PbHg3Se2Te2 (R3m)

This crystal was modelled from PbCd3Se2Te2 (R3m; itself made from CdSe by substitution) by replacing Cd by Hg.

PBE: plane-wave DFT (VASP), gave the structure
PET-OMat-S: machine-learned potential, relaxed for itself

Computing times, on virtual CPUs of a shared server
Method | k-points | One run
PBE (VASP) | 10×10×10 | 5.1 min on 2 CPUs
r2SCAN (VASP) | 10×10×10 | 4.7 min on 8 CPUs
PET-OMat-S | n/a | under 1 s on 1 CPU
One run is the wall time to compute the 8-atom cell from scratch, at fixed geometry with those k-points, plus any analysis of its bands, orbitals and charges, which differs between methods.

A machine-learned potential finds that this structure, once disturbed, distorts and gains at least 100 meV per atom. The density of states is a broadened average over interpolated bands, and can be 20% or more from the value at the Fermi level itself.

The crystal is trigonal (R3m). Its primitive cell in fractional coordinates:
a, b, c = 4.295, 4.295, 14.283 Å; α, β, γ = 98.65°, 98.65°, 60°
Se 0.8756 0.8756 0.6269
Se 0.3714 0.3714 0.1142
Hg 0.999 0.999 0.9971
Hg 0.2478 0.2478 0.7434
Hg 0.5056 0.5056 0.5167
Te 0.6246 0.6246 0.8737
Te 0.1287 0.1287 0.3862
Pb 0.7473 0.7473 0.2418

At 0 K, PET-OMat-S finds it unstable, with imaginary vibration at the zone centre (down to 69i cm⁻¹).

Property | Method and value
Formation energy (eV/atom) | PBE gives −0.124, PET-OMat-S gives −0.115
Volume per atom (Å³) | PBE gives 28.09, PET-OMat-S gives 28.23
Density of states at E_F (states/eV per atom) | PBE gives 0.38

It has no band gap in PBE, and the states at the Fermi level are mainly Te p and Se p.